Relaxed structures: HfZrO4

In HfZrO4 at 6 GPa, every O atom was replaced by S or Se. Each began in the structure of HfZrO4, and the atoms and the lattice relaxed at 6 GPa within its symmetry.

HfZrS4 (R-3m), at 6 GPa, relaxed in r2SCAN (VASP):
{"group": "R-3m", "cell": {"a": 4.67, "c": 17.236}, "sites": [["Hf", "3a", 0, 0, 0], ["S", "6c", 0, 0, 0.1443], ["S", "6c", 0, 0, 0.3531], ["Zr", "3b", 0, 0, 0.5]]}

HfZrS4 (R-3m), at 6 GPa, relaxed in PBEsol (VASP):
{"group": "R-3m", "cell": {"a": 4.628, "c": 16.667}, "sites": [["Hf", "3a", 0, 0, 0], ["S", "6c", 0, 0, 0.1489], ["S", "6c", 0, 0, 0.3484], ["Zr", "3b", 0, 0, 0.5]]}

HfZrSe4 (R-3m), at 6 GPa, relaxed in r2SCAN (VASP):
{"group": "R-3m", "cell": {"a": 4.927, "c": 17.675}, "sites": [["Hf", "3a", 0, 0, 0], ["Se", "6c", 0, 0, 0.1476], ["Se", "6c", 0, 0, 0.3495], ["Zr", "3b", 0, 0, 0.5]]}

HfZrSe4 (R-3m), at 6 GPa, relaxed in PBEsol (VASP):
{"group": "R-3m", "cell": {"a": 4.877, "c": 17.245}, "sites": [["Hf", "3a", 0, 0, 0], ["Se", "6c", 0, 0, 0.1513], ["Se", "6c", 0, 0, 0.3461], ["Zr", "3b", 0, 0, 0.5]]}
